Relaxed structures: Fe5Co4Ni

Biaxial strain was applied to Fe5Co4Ni in the (001) plane. Positive strain is tensile. The atoms and the rest of the lattice relaxed, so that the only stress is the imposed one.

Fe5Co4Ni (Cmmm), +0.8% biaxial strain in the (001) plane, spin-polarized, relaxed in PBEsol (VASP):
{"group": "Cmmm", "cell": {"a": 3.972, "b": 19.833, "c": 2.79}, "sites": [["Co", "4j", 0, 0.2001, 0.5], ["Co", "4j", 0, 0.4007, 0.5], ["Fe", "2b", 0, 0.5, 0], ["Fe", "4i", 0, 0.1007, 0], ["Fe", "4i", 0, 0.3002, 0], ["Ni", "2d", 0, 0, 0.5]]}

Fe5Co4Ni (Cmmm), +1.6% biaxial strain in the (001) plane, spin-polarized, relaxed in PBEsol (VASP):
{"group": "Cmmm", "cell": {"a": 4.004, "b": 19.99, "c": 2.759}, "sites": [["Co", "4j", 0, 0.2003, 0.5], ["Co", "4j", 0, 0.4005, 0.5], ["Fe", "2b", 0, 0.5, 0], ["Fe", "4i", 0, 0.1008, 0], ["Fe", "4i", 0, 0.3002, 0], ["Ni", "2d", 0, 0, 0.5]]}

Fe5Co4Ni (Cmmm), +2.4% biaxial strain in the (001) plane, spin-polarized, relaxed in PBEsol (VASP):
{"group": "Cmmm", "cell": {"a": 4.035, "b": 20.148, "c": 2.731}, "sites": [["Co", "4j", 0, 0.2004, 0.5], ["Co", "4j", 0, 0.4003, 0.5], ["Fe", "2b", 0, 0.5, 0], ["Fe", "4i", 0, 0.1009, 0], ["Fe", "4i", 0, 0.3002, 0], ["Ni", "2d", 0, 0, 0.5]]}

Fe5Co4Ni (Cmmm), +2.4% biaxial strain in the (001) plane, other dimensions held, spin-polarized, relaxed in PBEsol (VASP):
{"group": "Cmmm", "cell": {"a": 4.035, "b": 20.148, "c": 2.828}, "sites": [["Co", "4j", 0, 0.2001, 0.5], ["Co", "4j", 0, 0.4007, 0.5], ["Fe", "2b", 0, 0.5, 0], ["Fe", "4i", 0, 0.1008, 0], ["Fe", "4i", 0, 0.3001, 0], ["Ni", "2d", 0, 0, 0.5]]}
